Computed properties of W2Nb2SeS3Te4 (P3m1)

This crystal was derived from WMoS2Te2 (P3m1; itself made from MoTe2 by substitution) by replacing Mo by Nb, then replacing 25% of the S by Se in an ordered pattern. Its cell repeats the parent's along one axis only, so it is a superlattice, whose gap and energy can be far from those of a well-mixed alloy.

The geometry is from rVV10 (420 eV cutoff) under symmetry constraints.

Computing times, on virtual CPUs of a shared Intel Xeon (Granite Rapids) server
Method | k-points | One run
rVV10 | 11×11×1 | 3.1 min on 1 CPU
r2SCAN+rVV10+SOC | 11×11×1 | 11 min on 2 CPUs
One run is the wall time to compute the 12-atom cell from scratch, at fixed geometry with those k-points, plus any analysis of its bands, orbitals and charges, which differs between methods.

The density of states is a broadened average over interpolated bands, and can be 20% or more from the value at the Fermi level itself. The formation energy's elemental references include the S8 molecule. The geometry comes from the rVV10 functional, which tends to make lattice constants too large, by up to about 3%. A review of the runs doubts the density of states, as the average over energy may be far from the value at the Fermi level itself, and can even change the other way.

Formation energy (eV/atom): rVV10 gives −0.492
Volume per atom (Å³): rVV10 gives 23.62
Density of states within 0.4 eV of E_F (states/eV per atom): rVV10 gives 0.45

It has no band gap in rVV10, and the states at the Fermi level are mainly Nb d.

The crystal is trigonal (P3m1). Its primitive cell in extended XYZ format, in Å:
12
Lattice="1.7455 3.0234 0 1.7455 -3.0234 0 0 0 -26.8517" pbc="T T T"
Se 1.746 1.008 -1.432
S 1.746 1.008 -14.923
S 1.746 -1.008 -11.926
S 1.746 -1.008 -25.229
Nb 1.746 -1.008 -3.091
Nb 1.746 -1.008 -16.372
Te 1.746 -1.008 -8.575
Te 1.746 -1.008 -21.875
Te 1.746 1.008 -5.068
Te 1.746 1.008 -18.368
W 1.746 1.008 -10.476
W 1.746 1.008 -23.776